Fe2Mn3Pd4 (C2/m)

This crystal was derived from Fe2Co3Pt4 (C2/m) by replacing Pt by Pd, then replacing Co by Mn.

Method
The DFT code relaxed the cell in PBEsol, with the DFT code's soft PAW datasets, plane waves to 420 eV, Gaussian smearing of 0.1 eV. That geometry also served for the hybrid HSE06. A copy was also relaxed with the machine-learned potential PET-OMat-S.

Computing times, on virtual CPUs of a shared Intel Xeon server
Method | k-points | One run
PBEsol | 9×9×4 | 2.9 min on 2 CPUs
r2SCAN | 9×9×4 | 2.2 min on 2 CPUs
HSE06 | 9×9×4 | 3.3 min on 16 CPUs
HISS | 9×9×4 | 3.1 min on 16 CPUs
PET-OMat-S | n/a | under 1 s on 1 CPU
PBEsol+DMFT (w2dynamics) | 10×10×4 | not given
One run is the wall time to compute the 9-atom cell from scratch, at fixed geometry with those k-points, plus any analysis of its bands, orbitals and charges, which differs between methods. DMFT's k-points and times are for primitive cells, which can have fewer atoms, and one run covers its bands and all the iterations of its loop.

The formation energy's elemental references include antiferromagnetic fcc Mn. HSE06 tends to make a metal's bands too wide and its moments too large, so a GGA is often nearer to measurement. Bulk Fe2Mn3Pd4 was computed with parallel spins. At its relaxed geometry under PBEsol, the lower of two antiparallel starts ends about 205 meV per magnetic atom lower, so the moment, gap and stability given are not the ground state's.

Structure
data_Fe2Mn3Pd4
_symmetry_space_group_name_H-M 'C2/m'
_symmetry_Int_Tables_number 12
_cell_length_a 8.339
_cell_length_b 3.818
_cell_length_c 8.02
_cell_angle_alpha 90
_cell_angle_beta 105.28
_cell_angle_gamma 90
loop_
_atom_site_label
_atom_site_fract_x
_atom_site_fract_y
_atom_site_fract_z
Fe1 0.6695 0 0.2244
Mn1 0 0 0
Mn2 0.3328 0 0.4407
Pd1 0.0053 0 0.3319
Pd2 0.3342 0 0.1104

Properties
Formation energy (eV/atom): PBEsol gives 0.070, PET-OMat-S gives −0.039
Spin moment per atom (μB): PBEsol gives 1.99, HSE06 gives 2.24
Volume per atom (Å³): PBEsol gives 13.68, PET-OMat-S gives 14.19
Bulk modulus (GPa): PET-OMat-S gives 66

It has no band gap in PBEsol, and the states at the Fermi level are mainly Fe d and Mn d. It has none in HSE06 or HISS either. r2SCAN in a DFT program disagrees on the formation energy, giving −0.216 eV/atom. Dynamical mean-field theory (PBEsol+DMFT in w2dynamics; U = 6.6 eV and J = 0.82 eV on Fe d; U = 6 eV and J = 0.76 eV on Mn d; U = 5.1 eV and J = 0.7 eV on Pd d) describes the paramagnet at 600 K. Such results depend on U and J. The paramagnet is a bad metal, in which d electrons of Mn scatter too strongly to form quasiparticles, so it has no mass enhancement. It has unscreened d moments of up to 3.8 μB.

Stability
At 0 K, PET-OMat-S finds no imaginary vibration in a supercell of 72 atoms. In PBEsol it is unstable against its elements.